Crystal record: Ag2Au6Ga2Sb (Cm)

Ag2Au6Ga2Sb was derived from Au8Ga2Sb (C2/m) by replacing 25% of the Au by Ag in an ordered pattern.

Method
Structure relaxed by PBEsol in the program VASP. Relaxed separately: the hybrid HSE06 (our DFT code) and the machine-learned potential MACE-MPA-0.

Computing times, on virtual CPUs of a shared AMD EPYC server
Method | k-points | One run
PBEsol (VASP) | 9×5×9 | not given
r2SCAN (our DFT code) | 9×5×9 | 1.8 min on 2 CPUs
HSE06 (our DFT code) | 9×5×9 | 5.2 min on 16 CPUs
MACE-MPA-0 | n/a | under 1 s on 1 CPU
One run is the wall time to compute the 11-atom cell from scratch, at fixed geometry with those k-points, plus any analysis of its bands, orbitals and charges, which differs between methods.

HSE06 tends to make a metal's bands too wide and its moments too large, so a GGA is often nearer to measurement. The density of states is a broadened average over interpolated bands, and can be 20% or more from the value at the Fermi level itself.

Structure
data_Ag2Au6Ga2Sb
_symmetry_space_group_name_H-M 'Cm'
_symmetry_Int_Tables_number 8
_cell_length_a 15.296
_cell_length_b 4.002
_cell_length_c 6.565
_cell_angle_alpha 90
_cell_angle_beta 106.55
_cell_angle_gamma 90
loop_
_atom_site_label
_atom_site_fract_x
_atom_site_fract_y
_atom_site_fract_z
Ga1 0.7145 0 0.6529
Ga2 0.2841 0 0.3381
Sb1 0.9997 0 0.0047
Ag1 0.9105 0 0.5441
Au1 0.0919 0 0.4609
Au2 0.8199 0 0.0729
Ag2 0.1803 0 0.9224
Au3 0.6619 0 0.2352
Au4 0.3368 0 0.7544
Au5 0.5482 0 0.7367
Au6 0.4522 0 0.2777

Stability
At 0 K, MACE-MPA-0 finds no imaginary vibration in a supercell of 44 atoms. Its PBEsol energy of mixing from Au8Ga2Sb and Ag8Ga2Sb in the C2/m structure is −22 meV/atom.

Properties
Method | Formation energy (eV/atom) | Volume per atom (Å³) | Bulk modulus (GPa) | Density of states within 0.4 eV of E_F (states/eV per atom)
PBEsol | −0.071 | 17.51 | n/a | 0.31
HSE06 | −0.054 | 18.07 | n/a | 0.26
MACE-MPA-0 | −0.066 | 18.69 | 81 | n/a

It has no band gap in PBEsol. It has none in HSE06 either.